Relaxed structures: CoAlSi

One point defect at a time was put into CoAlSi: Si vacancy; Co-on-Si antisite; Si-on-Co antisite. The perfect cell has 36 atoms. Its lattice was held, and the atoms relaxed.

A neutral Si vacancy in CoAlSi (P21/m), 36-atom cell, relaxed in r2SCAN:
35
Lattice="0 7.7256 0 6.0943 -3.8628 -4.5681 -1.44 0 -9.1621" pbc="T T T"
Co 4.473 -0.966 -11.978
Co 4.603 2.897 -11.971
Si 2.283 -0.966 -11.862
Si 2.302 2.897 -11.893
Co 3.161 0.984 -10.912
Co 3.161 4.81 -10.912
Al 3.874 -0.966 -9.637
Al -0.591 2.897 -9.55
Al 3.91 2.897 -9.629
Al -0.636 6.76 -9.617
Al 2.272 1.027 -8.643
Al 2.272 4.768 -8.643
Co 3.061 -0.966 -7.423
Co 3.121 2.897 -7.36
Si 5.3 -0.966 -7.271
Si 5.308 2.897 -7.272
Si 0.748 -0.966 -7.22
Si -0.575 1.093 -6.609
Si -0.575 4.701 -6.609
Si 3.897 0.964 -6.433
Si 3.897 4.83 -6.433
Co 1.632 0.894 -6.3
Co 1.632 4.9 -6.3
Al 2.214 2.897 -5.137
Al 2.402 -0.966 -5.032
Al 5.271 -2.889 -4.099
Al 0.76 0.947 -4.106
Al 5.271 0.957 -4.099
Al 0.76 4.847 -4.106
Co 1.491 -0.966 -2.784
Co 1.484 2.897 -2.813
Co 0.066 0.975 -1.758
Si 2.351 0.98 -1.824
Co 0.066 4.82 -1.758
Si 2.351 4.814 -1.824

A neutral Si vacancy in CoAlSi (P21/m), 36-atom cell, relaxed in PBEsol:
35
Lattice="0 7.7014 0 6.0946 -3.8507 -4.5655 -1.4391 0 -9.1558" pbc="T T T"
Co 4.474 -0.963 -11.973
Co 4.607 2.888 -11.953
Si 2.309 2.888 -11.897
Si 2.285 -0.963 -11.847
Co 3.168 0.981 -10.91
Co 3.168 4.795 -10.91
Al 3.92 -0.963 -9.611
Al 3.964 2.888 -9.606
Al -0.599 6.739 -9.596
Al -0.522 2.888 -9.505
Al 2.229 1.033 -8.658
Al 2.229 4.744 -8.658
Co 3.053 -0.963 -7.405
Si 5.302 -0.963 -7.281
Co 3.105 2.888 -7.349
Si 5.307 2.888 -7.276
Si 0.752 -0.963 -7.23
Si -0.576 1.092 -6.6
Si -0.576 4.684 -6.6
Si 3.896 0.959 -6.424
Si 3.896 4.817 -6.424
Co 1.634 0.903 -6.302
Co 1.634 4.873 -6.302
Al 2.27 2.888 -5.093
Al 2.419 -0.963 -5.014
Al 5.242 -2.88 -4.116
Al 0.702 0.95 -4.125
Al 5.242 0.955 -4.116
Al 0.702 4.826 -4.125
Co 1.492 -0.963 -2.781
Co 1.485 2.888 -2.79
Co 0.063 0.969 -1.768
Si 2.349 0.976 -1.825
Co 0.063 4.807 -1.768
Si 2.349 4.8 -1.825

A neutral Co-on-Si antisite in CoAlSi (P21/m), 36-atom cell, relaxed in r2SCAN:
36
Lattice="0 7.7256 0 6.0943 -3.8628 -4.5681 -1.44 0 -9.1621" pbc="T T T"
Co 4.453 -0.966 -11.956
Co 4.618 2.897 -11.964
Si 2.278 -0.966 -11.871
Si 2.313 2.897 -11.861
Co 3.156 0.99 -10.892
Co 3.156 4.804 -10.892
Al 3.815 -0.966 -9.605
Al 3.966 2.897 -9.6
Al -0.641 6.76 -9.622
Al -0.456 2.897 -9.541
Al 2.164 1.127 -8.657
Al 2.164 4.667 -8.657
Co 0.754 2.897 -7.516
Co 3.029 -0.966 -7.412
Si 5.295 -0.966 -7.283
Co 3.134 2.897 -7.317
Si 5.332 2.897 -7.28
Si 0.759 -0.966 -7.216
Si -0.585 1.084 -6.57
Si -0.585 4.711 -6.57
Si 3.918 0.952 -6.433
Si 3.918 4.842 -6.433
Co 1.642 0.946 -6.294
Co 1.642 4.848 -6.294
Al 2.294 2.897 -5.072
Al 2.385 -0.966 -5.037
Al 5.272 -2.883 -4.105
Al 0.734 0.951 -4.11
Al 5.272 0.952 -4.105
Al 0.734 4.843 -4.11
Co 1.506 -0.966 -2.795
Co 1.485 2.897 -2.823
Si 2.35 0.978 -1.865
Si 2.35 4.816 -1.865
Co 0.077 0.979 -1.759
Co 0.077 4.815 -1.759

A neutral Co-on-Si antisite in CoAlSi (P21/m), 36-atom cell, relaxed in PBEsol:
36
Lattice="0 7.7014 0 6.0946 -3.8507 -4.5655 -1.4391 0 -9.1558" pbc="T T T"
Co 4.452 -0.963 -11.956
Si 2.28 -0.963 -11.859
Si 2.319 2.888 -11.858
Co 4.623 2.888 -11.939
Co 3.16 0.986 -10.889
Co 3.16 4.79 -10.889
Al 3.864 -0.963 -9.586
Al 4.003 2.888 -9.58
Al -0.594 6.739 -9.594
Al -0.457 2.888 -9.527
Al 2.141 1.121 -8.666
Al 2.141 4.655 -8.666
Co 0.752 2.888 -7.498
Co 3.028 -0.963 -7.394
Si 5.299 -0.963 -7.294
Co 3.127 2.888 -7.312
Si 5.331 2.888 -7.269
Si 0.765 -0.963 -7.213
Si -0.585 1.086 -6.567
Si -0.585 4.69 -6.567
Si 3.918 0.948 -6.424
Si 3.918 4.828 -6.424
Co 1.649 0.952 -6.298
Co 1.649 4.824 -6.298
Al 2.404 -0.963 -5.019
Al 2.339 2.888 -5.044
Al 5.238 -2.887 -4.116
Al 0.69 0.954 -4.128
Al 5.238 0.962 -4.116
Al 0.69 4.822 -4.128
Co 1.502 -0.963 -2.795
Co 1.486 2.888 -2.806
Si 2.349 0.972 -1.87
Si 2.349 4.805 -1.87
Co 0.078 0.974 -1.764
Co 0.078 4.802 -1.764

A neutral Si-on-Co antisite in CoAlSi (P21/m), 36-atom cell, relaxed in r2SCAN:
36
Lattice="0 7.7256 0 6.0943 -3.8628 -4.5681 -1.44 0 -9.1621" pbc="T T T"
Si 2.334 2.897 -11.96
Si 4.493 -0.966 -11.92
Co 4.638 2.897 -11.886
Co 3.208 -2.768 -11.037
Co 3.208 0.837 -11.037
Al -0.548 2.897 -9.618
Al 3.881 2.897 -9.639
Al -0.535 6.76 -9.591
Al 4.02 -0.966 -9.479
Al 2.243 0.931 -8.731
Al 2.243 4.864 -8.731
Si 0.781 -0.966 -7.368
Co 3.056 -0.966 -7.364
Si 0.822 2.897 -7.392
Co 3.096 2.897 -7.437
Si 5.329 -0.966 -7.265
Si 5.296 2.897 -7.302
Si 3.888 0.968 -6.451
Si 3.888 4.826 -6.451
Co 1.611 0.993 -6.394
Co 1.611 4.801 -6.394
Si -0.611 0.848 -6.192
Si -0.611 4.946 -6.192
Al 2.351 -0.966 -5.068
Al 2.464 2.897 -5.036
Al 5.142 -3.037 -4.183
Al 5.142 1.106 -4.183
Al 0.731 1.017 -4.081
Al 0.731 4.777 -4.081
Si 3.583 -0.966 -2.906
Co 1.399 -0.966 -2.793
Co 1.535 2.897 -2.75
Si 2.353 0.935 -1.809
Si 2.353 4.86 -1.809
Co 0.047 0.979 -1.726
Co 0.047 4.815 -1.726

A neutral Si-on-Co antisite in CoAlSi (P21/m), 36-atom cell, relaxed in PBEsol:
36
Lattice="0 7.7014 0 6.0946 -3.8507 -4.5655 -1.4391 0 -9.1558" pbc="T T T"
Si 4.496 -0.963 -11.914
Si 2.336 2.888 -11.928
Co 4.632 2.888 -11.883
Co 3.214 -2.76 -11.032
Co 3.214 0.834 -11.032
Al -0.53 2.888 -9.608
Al 3.898 2.888 -9.619
Al -0.519 6.739 -9.578
Al 4.036 -0.963 -9.465
Al 2.226 0.926 -8.735
Al 2.226 4.85 -8.735
Si 0.781 -0.963 -7.366
Co 3.054 -0.963 -7.356
Si 0.82 2.888 -7.373
Co 3.089 2.888 -7.428
Si 5.33 -0.963 -7.251
Si 5.297 2.888 -7.306
Si 3.886 0.965 -6.455
Si 3.886 4.811 -6.455
Co 1.611 0.988 -6.39
Co 1.611 4.788 -6.39
Si -0.612 0.842 -6.191
Si -0.612 4.934 -6.191
Al 2.362 -0.963 -5.06
Al 2.48 2.888 -5.024
Al 5.125 -3.032 -4.192
Al 5.125 1.106 -4.192
Al 0.722 1.014 -4.083
Al 0.722 4.762 -4.083
Si 3.587 -0.963 -2.901
Co 1.402 -0.963 -2.786
Co 1.539 2.888 -2.748
Si 2.353 0.931 -1.807
Si 2.353 4.845 -1.807
Co 0.048 0.975 -1.732
Co 0.048 4.801 -1.732
